Computed properties of MgPb2ZnS4 (P3m1)

MgPb2ZnS4 was built from MgCd2ZnS4 (P3m1; itself made from ZnS by substitution) by rearranging the Mg and Cd atoms into a pattern of space group P3m1, then replacing Cd by Pb.

Structure relaxed by PBEsol in the program GPAW. Also run on that structure: the hybrid HSEsol (VASP).

Computing times, on virtual CPUs of a shared server
Method | k-points | One run
PBEsol (GPAW) | 7×7×1 | 3.8 min on 8 CPUs
r2SCAN (VASP) | 7×7×1 | not given
HSEsol (VASP) | 4×4×1 | not given
One run is the wall time to compute the 16-atom cell from scratch, at fixed geometry with those k-points, plus any analysis of its bands, orbitals and charges, which differs between methods.

An atom moved by 0.8 Å as the cell relaxed, so its bonds may not be those that it was built with. A machine-learned potential finds that this structure, once disturbed, distorts and gains at least 65 meV per atom. The HSEsol k-mesh misses a band edge, which was reached by a step of 0.10 eV along the PBEsol bands. Spin-orbit coupling is left out of the properties listed below, though the crystal holds Pb. The formation energy's elemental references include the S8 molecule. In PBEsol, the conduction edge lies off the points of symmetry and was only roughly located, which at times puts the electron mass 10% or more off.

Trigonal, P3m1 (No. 156), with a = 3.984 Å, c = 30.589 Å
Pb 1a (0, 0, 0.3560), 1a (0, 0, 0.8990), 1b (1/3, 2/3, 0.7512), 1b (1/3, 2/3, 0.5038)
S 1a (0, 0, 0.4557), 1a (0, 0, 0.0005), 1c (2/3, 1/3, 0.2049), 1c (2/3, 1/3, 0.7035), 1b (1/3, 2/3, 0.3087), 1b (1/3, 2/3, 0.8508), 1b (1/3, 2/3, 0.1074), 1b (1/3, 2/3, 0.6059)
Zn 1c (2/3, 1/3, 0.1268), 1c (2/3, 1/3, 0.6254)
Mg 1b (1/3, 2/3, 0.2258), 1b (1/3, 2/3, 0.0247)

Property | Method and value
Band gap (eV) | PBEsol gives 0.39, HSEsol gives 0.94
Formation energy (eV/atom) | PBEsol gives −0.679
Volume per atom (Å³) | PBEsol gives 26.28
Harmonic-mean electron mass (m_e) | PBEsol gives 1.116

In PBEsol the gap is indirect; the valence edge is mainly S p; the conduction edge is mainly Pb p and S p.

At 0 K, the machine-learned potential PET-OMat-S finds a vibration that is very soft or unstable.